Relaxed structures: Pd7Ag2

Films of Pd7Ag2 were cut with (10-10), (11-20) or (10-11) faces. Each has the bulk's composition, and bare surfaces. Indices refer to the conventional cell of the ordered crystal (P-31m). On the cubic axes of the simpler crystal in which Pd and Ag aren't told apart, (10-10) is of the type {110}, (11-20) is of the type {211} and (10-11) is of the type {311}. The in-plane lattice was held at the bulk's, and all atoms relaxed.

Pd7Ag2 (P-31m), relaxed in PBEsol:
{"group": "P-31m", "cell": {"a": 4.776, "c": 6.818}, "sites": [["Ag", "2c", "1/3", "2/3", 0], ["Pd", "1a", 0, 0, 0], ["Pd", "6k", 0, 0.3313, 0.3352]]}

The (10-10) surface of Pd7Ag2 (P-31m), 8.3 Å film, relaxed in r2SCAN:
18
Lattice="4.8189 0 0 0 6.8855 0 0 0 19.894" pbc="T T F"
Ag 0 0 6.403
Pd 1.61 2.299 6.614
Pd 3.209 4.587 6.614
Pd 2.409 0 7.792
Pd 4.017 2.297 7.839
Pd 0.802 4.589 7.839
Ag 0 0 9.233
Pd 1.622 2.304 9.262
Pd 3.197 4.582 9.262
Pd 4.031 2.304 10.632
Pd 0.788 4.582 10.632
Ag 2.409 0 10.662
Pd 0 0 12.102
Pd 1.608 2.297 12.055
Pd 3.211 4.589 12.055
Pd 4.019 2.299 13.28
Pd 0.799 4.587 13.28
Ag 2.409 0 13.491

The (10-10) surface of Pd7Ag2 (P-31m), 8.3 Å film, relaxed in PBEsol:
18
Lattice="4.776 0 0 0 6.8178 0 0 0 19.894" pbc="T T F"
Ag 0 0 6.437
Pd 1.599 2.28 6.639
Pd 3.177 4.538 6.639
Pd 2.388 0 7.813
Pd 3.983 2.275 7.859
Pd 0.793 4.543 7.859
Ag 0 0 9.24
Pd 1.607 2.282 9.27
Pd 3.169 4.536 9.27
Pd 3.995 2.282 10.624
Pd 0.781 4.536 10.624
Ag 2.388 0 10.654
Pd 1.595 2.275 12.035
Pd 3.181 4.543 12.035
Pd 0 0 12.081
Pd 3.987 2.28 13.255
Pd 0.789 4.538 13.255
Ag 2.388 0 13.457

The (11-20) surface of Pd7Ag2 (P-31m), 9.6 Å film, relaxed in r2SCAN:
36
Lattice="6.8855 0 0 0 8.3465 0 0 0 21.7754" pbc="T T F"
Pd 2.268 0 6.654
Pd 2.221 2.807 6.672
Pd 2.221 5.54 6.672
Ag 6.788 1.398 7.162
Ag 6.788 6.949 7.162
Pd 6.828 4.173 7.271
Pd 4.532 2.806 8.026
Pd 4.532 5.54 8.026
Pd 4.55 0 8.058
Pd 2.272 1.382 8.959
Pd 2.297 4.173 8.988
Pd 2.272 6.965 8.959
Pd 6.841 0 9.639
Ag 6.859 2.777 9.664
Ag 6.859 5.57 9.664
Pd 4.578 1.393 10.458
Pd 4.598 4.173 10.488
Pd 4.578 6.953 10.458
Pd 2.288 0 11.287
Pd 2.307 2.78 11.318
Pd 2.307 5.567 11.318
Ag 0.026 1.396 12.111
Pd 0.044 4.173 12.136
Ag 0.026 6.95 12.111
Pd 4.588 0 12.787
Pd 4.613 2.791 12.816
Pd 4.613 5.555 12.816
Pd 2.353 1.367 13.749
Pd 2.336 4.173 13.718
Pd 2.353 6.979 13.749
Pd 0.057 0 14.504
Ag 0.097 2.776 14.614
Ag 0.097 5.571 14.614
Pd 4.665 1.367 15.103
Pd 4.617 4.173 15.122
Pd 4.665 6.98 15.103

The (11-20) surface of Pd7Ag2 (P-31m), 9.6 Å film, relaxed in PBEsol:
36
Lattice="6.8178 0 0 0 8.2722 0 0 0 21.7754" pbc="T T F"
Pd 2.244 0 6.681
Pd 2.198 2.778 6.699
Pd 2.198 5.494 6.699
Ag 6.724 1.385 7.203
Ag 6.724 6.887 7.203
Pd 6.764 4.136 7.306
Pd 4.502 0 8.084
Pd 4.489 2.78 8.053
Pd 4.489 5.493 8.053
Pd 2.255 1.37 8.97
Pd 2.276 4.136 8.993
Pd 2.255 6.902 8.97
Pd 6.78 0 9.652
Ag 6.794 2.752 9.678
Ag 6.794 5.52 9.678
Pd 4.533 1.379 10.461
Pd 4.549 4.136 10.489
Pd 4.533 6.893 10.461
Pd 2.269 0 11.286
Pd 2.285 2.757 11.315
Pd 2.285 5.516 11.315
Ag 0.023 1.384 12.097
Pd 0.038 4.136 12.123
Ag 0.023 6.889 12.097
Pd 4.542 0 12.782
Pd 4.563 2.766 12.805
Pd 4.563 5.506 12.805
Pd 2.329 1.357 13.722
Pd 2.316 4.136 13.691
Pd 2.329 6.916 13.722
Pd 0.053 0 14.47
Ag 0.094 2.751 14.572
Ag 0.094 5.521 14.572
Pd 4.62 1.358 15.077
Pd 4.574 4.136 15.094
Pd 4.62 6.914 15.077

The (10-11) surface of Pd7Ag2 (P-31m), 10.6 Å film, relaxed in r2SCAN:
27
Lattice="4.8189 0 0 -2.4094 8.0515 0 0 0 22.4441" pbc="T T F"
Ag -0.024 1.413 6.422
Pd -0.888 4.174 6.604
Pd -1.612 6.78 6.65
Pd 2.376 2.13 7.578
Pd 1.551 4.851 7.598
Pd 0.768 7.537 7.651
Ag -0.014 2.861 8.826
Pd 0.802 0.214 8.867
Pd -0.787 5.586 8.923
Pd 3.196 0.92 10.038
Ag 2.393 3.603 10.006
Pd 1.608 6.311 10.033
Pd 0.788 1.637 11.226
Pd 0 4.332 11.222
Pd -0.788 7.027 11.218
Pd 3.21 2.354 12.411
Ag 2.426 5.061 12.438
Pd 1.623 7.745 12.406
Pd 0.787 3.079 13.521
Pd 1.608 0.4 13.578
Ag 0.014 5.804 13.619
Pd 4.051 1.128 14.793
Pd 3.268 3.814 14.846
Pd 2.443 6.535 14.866
Pd 1.612 1.885 15.794
Pd 0.888 4.491 15.84
Ag 0.024 7.252 16.022

The (10-11) surface of Pd7Ag2 (P-31m), 10.6 Å film, relaxed in PBEsol:
27
Lattice="4.776 0 0 -2.388 7.9744 0 0 0 22.4441" pbc="T T F"
Ag -0.018 1.401 6.47
Pd -0.873 4.127 6.646
Pd -1.599 6.71 6.683
Pd 2.359 2.112 7.613
Pd 1.542 4.805 7.632
Pd 0.766 7.462 7.684
Pd 0.8 0.209 8.885
Ag -0.009 2.834 8.851
Pd -0.779 5.532 8.937
Pd 3.17 0.91 10.047
Ag 2.375 3.569 10.02
Pd 1.594 6.251 10.043
Pd 0.783 1.621 11.227
Pd 0 4.291 11.222
Pd -0.783 6.961 11.217
Pd 3.182 2.331 12.402
Ag 2.401 5.013 12.425
Pd 1.606 7.672 12.398
Pd 0.779 3.05 13.507
Pd 1.588 0.398 13.559
Ag 0.009 5.748 13.593
Pd 4.01 1.12 14.76
Pd 3.234 3.777 14.812
Pd 2.417 6.47 14.831
Pd 1.599 1.872 15.761
Pd 0.873 4.455 15.798
Ag 0.018 7.181 15.974
